Relaxed structures: TiTa2NiSi4

In TiTa2NiSi4 at 3 GPa, every Ti atom was replaced by V, Zr or Hf. Each began in the structure of TiTa2NiSi4, and the atoms and the lattice relaxed at 3 GPa within its symmetry.

TiTa2NiSi4 (Pmm2), at 3 GPa, relaxed in HSE12s:
{"group": "Pmm2", "cell": {"a": 3.35, "b": 7.438, "c": 4.544}, "sites": [["Ni", "1c", 0.5, 0, 0.4978], ["Si", "2g", 0, 0.2285, 0.5619], ["Si", "2h", 0.5, 0.2423, 0.14], ["Ta", "1a", 0, 0, 0.9926], ["Ta", "1b", 0, 0.5, 0.0009], ["Ti", "1d", 0.5, 0.5, 0.5109]]}

VTa2NiSi4 (Pmm2), at 3 GPa, relaxed in PBEsol:
{"group": "Pmm2", "cell": {"a": 3.277, "b": 7.418, "c": 4.498}, "sites": [["Ni", "1c", 0.5, 0, 0.5022], ["Si", "2g", 0, 0.2376, 0.5686], ["Si", "2h", 0.5, 0.2451, 0.1454], ["Ta", "1a", 0, 0, 0.9953], ["Ta", "1b", 0, 0.5, 0.9832], ["V", "1d", 0.5, 0.5, 0.4973]]}

VTa2NiSi4 (Pmm2), at 3 GPa, relaxed in r2SCAN:
{"group": "Pmm2", "cell": {"a": 3.316, "b": 7.405, "c": 4.495}, "sites": [["Ni", "1c", 0.5, 0, 0.5039], ["Si", "2g", 0, 0.2368, 0.5626], ["Si", "2h", 0.5, 0.2445, 0.1472], ["Ta", "1a", 0, 0, 0.9972], ["Ta", "1b", 0, 0.5, 0.9854], ["V", "1d", 0.5, 0.5, 0.5]]}

VTa2NiSi4 (Pmm2), at 3 GPa, relaxed in HSE06:
{"group": "Pmm2", "cell": {"a": 3.311, "b": 7.413, "c": 4.478}, "sites": [["Ni", "1c", 0.5, 0, 0.5043], ["Si", "2g", 0, 0.2369, 0.5656], ["Si", "2h", 0.5, 0.2447, 0.1444], ["Ta", "1a", 0, 0, 0.9989], ["Ta", "1b", 0, 0.5, 0.9833], ["V", "1d", 0.5, 0.5, 0.4995]]}

VTa2NiSi4 (Pmm2), at 3 GPa, relaxed in HSE12s:
{"group": "Pmm2", "cell": {"a": 3.322, "b": 7.406, "c": 4.445}, "sites": [["Ni", "1c", 0.5, 0, 0.506], ["Si", "2g", 0, 0.2365, 0.5637], ["Si", "2h", 0.5, 0.2447, 0.142], ["Ta", "1a", 0, 0, 0.0015], ["Ta", "1b", 0, 0.5, 0.9858], ["V", "1d", 0.5, 0.5, 0.5013]]}

ZrTa2NiSi4 (Pmm2), at 3 GPa, relaxed in PBEsol:
{"group": "Pmm2", "cell": {"a": 3.763, "b": 6.536, "c": 4.788}, "sites": [["Ni", "1c", 0.5, 0, 0.5008], ["Si", "2g", 0, 0.2069, 0.489], ["Si", "2h", 0.5, 0.237, 0.1218], ["Ta", "1a", 0, 0, 0.9625], ["Ta", "1b", 0, 0.5, 0.1087], ["Zr", "1d", 0.5, 0.5, 0.6123]]}

ZrTa2NiSi4 (Pmm2), at 3 GPa, relaxed in r2SCAN:
{"group": "Pmm2", "cell": {"a": 3.752, "b": 6.585, "c": 4.833}, "sites": [["Ni", "1c", 0.5, 0, 0.494], ["Si", "2g", 0, 0.204, 0.4856], ["Si", "2h", 0.5, 0.2369, 0.1258], ["Ta", "1a", 0, 0, 0.9623], ["Ta", "1b", 0, 0.5, 0.1129], ["Zr", "1d", 0.5, 0.5, 0.614]]}

ZrTa2NiSi4 (Pmm2), at 3 GPa, relaxed in HSE06:
{"group": "Pmm2", "cell": {"a": 3.729, "b": 6.617, "c": 4.829}, "sites": [["Ni", "1c", 0.5, 0, 0.4898], ["Si", "2g", 0, 0.2052, 0.4896], ["Si", "2h", 0.5, 0.2369, 0.122], ["Ta", "1a", 0, 0, 0.9608], ["Ta", "1b", 0, 0.5, 0.1159], ["Zr", "1d", 0.5, 0.5, 0.6164]]}

ZrTa2NiSi4 (Pmm2), at 3 GPa, relaxed in HSE12s:
{"group": "Pmm2", "cell": {"a": 3.723, "b": 6.603, "c": 4.832}, "sites": [["Ni", "1c", 0.5, 0, 0.4902], ["Si", "2g", 0, 0.2042, 0.4881], ["Si", "2h", 0.5, 0.2368, 0.1229], ["Ta", "1a", 0, 0, 0.9602], ["Ta", "1b", 0, 0.5, 0.1166], ["Zr", "1d", 0.5, 0.5, 0.6169]]}

HfTa2NiSi4 (Pmm2), at 3 GPa, relaxed in PBEsol:
{"group": "Pmm2", "cell": {"a": 3.724, "b": 6.657, "c": 4.715}, "sites": [["Hf", "1d", 0.5, 0.5, 0.6081], ["Ni", "1c", 0.5, 0, 0.4942], ["Si", "2g", 0, 0.2094, 0.4964], ["Si", "2h", 0.5, 0.2384, 0.1194], ["Ta", "1a", 0, 0, 0.9681], ["Ta", "1b", 0, 0.5, 0.1039]]}

HfTa2NiSi4 (Pmm2), at 3 GPa, relaxed in r2SCAN:
{"group": "Pmm2", "cell": {"a": 3.717, "b": 6.691, "c": 4.76}, "sites": [["Hf", "1d", 0.5, 0.5, 0.6096], ["Ni", "1c", 0.5, 0, 0.489], ["Si", "2g", 0, 0.2066, 0.4924], ["Si", "2h", 0.5, 0.2382, 0.1242], ["Ta", "1a", 0, 0, 0.9671], ["Ta", "1b", 0, 0.5, 0.1071]]}

HfTa2NiSi4 (Pmm2), at 3 GPa, relaxed in HSE06:
{"group": "Pmm2", "cell": {"a": 3.699, "b": 6.716, "c": 4.769}, "sites": [["Hf", "1d", 0.5, 0.5, 0.6134], ["Ni", "1c", 0.5, 0, 0.4859], ["Si", "2g", 0, 0.2067, 0.4947], ["Si", "2h", 0.5, 0.238, 0.1203], ["Ta", "1a", 0, 0, 0.9652], ["Ta", "1b", 0, 0.5, 0.1114]]}

HfTa2NiSi4 (Pmm2), at 3 GPa, relaxed in HSE12s:
{"group": "Pmm2", "cell": {"a": 3.691, "b": 6.713, "c": 4.771}, "sites": [["Hf", "1d", 0.5, 0.5, 0.6144], ["Ni", "1c", 0.5, 0, 0.4851], ["Si", "2g", 0, 0.2056, 0.4934], ["Si", "2h", 0.5, 0.238, 0.1211], ["Ta", "1a", 0, 0, 0.9648], ["Ta", "1b", 0, 0.5, 0.1127]]}
